Relaxed structures: Ta8N5

The amount of Sb in Ta8N5 was varied, by putting it in place of one Ta atom (site 4 of 4) in cells of 26 and 13 atoms. In each cell the atoms and the lattice relaxed.

Sb substituting for Ta (site 4 of 4) in Ta8N5 (P4/mmm), 6.25% Sb, relaxed in PBEsol (GPAW):
{"group": "Fmmm", "cell": {"a": 8.563, "b": 8.718, "c": 17.599}, "sites": [["N", "8h", 0, 0.2391, 0], ["N", "8i", 0, 0, 0.121], ["N", "8i", 0, 0, 0.3683], ["N", "16j", 0.25, 0.25, 0.1237], ["Sb", "4b", 0, 0, 0.5], ["Ta", "4a", 0, 0, 0], ["Ta", "8e", 0.25, 0.25, 0], ["Ta", "8f", 0.25, 0.25, 0.25], ["Ta", "8i", 0, 0, 0.2448], ["Ta", "16m", 0, 0.2493, 0.366], ["Ta", "16n", 0.2463, 0, 0.375]]}

Sb substituting for Ta (site 4 of 4) in Ta8N5 (P4/mmm), 12.5% Sb, relaxed in PBEsol (GPAW):
13
Lattice="4.3913 0 0 0 4.2596 0 0 0 8.9437" pbc="T T T"
N 0 0 0
Sb 2.196 0 0
Ta 0 2.13 0
N 0 2.13 2.202
N 2.196 0 2.28
Ta 2.196 2.13 2.349
Ta 0 0 2.473
Ta 2.196 0 4.472
Ta 0 2.13 4.472
Ta 0 0 6.471
Ta 2.196 2.13 6.595
N 2.196 0 6.664
N 0 2.13 6.742
